Trigonal YInN2 from first principles

This crystal was built from ScInN2 (R-3m; itself made from ScN by substitution) by replacing Sc by Y.

How was it computed?
The geometry is from PBE (VASP, 520 eV cutoff) under symmetry constraints. Single-point runs followed with G0W0@PBE (VASP) and SCAN (GPAW). Values from the machine-learned potential PET-OMat-S follow a separate relaxation.

Computing times, on virtual CPUs of a shared server
Method | k-points | One run
PBE (VASP) | 10×10×10 | not given
SCAN (GPAW) | 10×10×10 | 14 min on 2 CPUs
G0W0@PBE (VASP) | 5×5×5 | not given
PET-OMat-S | n/a | under 1 s on 1 CPU
One run is the wall time to compute the 4-atom cell from scratch, at fixed geometry with those k-points, plus any analysis of its bands, orbitals and charges, which differs between methods.

The G0W0@PBE k-mesh misses a band edge, which was reached by a step of 0.30 eV along the PBE bands. In PBE, the valence edge lies off the points of symmetry and was only roughly located, which at times puts the hole mass 10% or more off.

Where are the atoms?
Trigonal, R-3m (No. 166, hexagonal axes), with a = 3.443 Å, c = 16.180 Å
N 6c (0, 0, 1/4)
Y 3a (0, 0, 0)
In 3b (0, 0, 1/2)

Y has 6 N at 2.40 Å; In has 6 N at 2.40 Å.

What does the calculation predict?
Property | Method and value
Band gap (eV) | PBE gives 1.45, G0W0@PBE gives 2.08, SCAN gives 1.86
Formation energy (eV/atom) | PBE gives −0.724, PET-OMat-S gives −0.781
Volume per atom (Å³) | PBE gives 13.85, PET-OMat-S gives 13.84
Mean static permittivity | PBE gives 40.7
Bulk modulus (GPa) | PBE gives 157, PET-OMat-S gives 152
Harmonic-mean electron mass (m_e) | PBE gives 0.171
Harmonic-mean hole mass (m_e) | PBE gives 0.64
Mean electronic permittivity | PBE gives 8.95
Shear modulus (GPa) | PBE gives 76, PET-OMat-S gives 73
Debye temperature from elasticity (K) | PBE gives 459, PET-OMat-S gives 449
Highest TO phonon at Γ (cm⁻¹) | PBE gives 528, PET-OMat-S gives 523

In PBE the gap is indirect; the valence edge is mainly N p; the conduction edge is mainly In s and N s.

What is known of its stability?
At 0 K, PBE finds no imaginary vibration at the zone centre.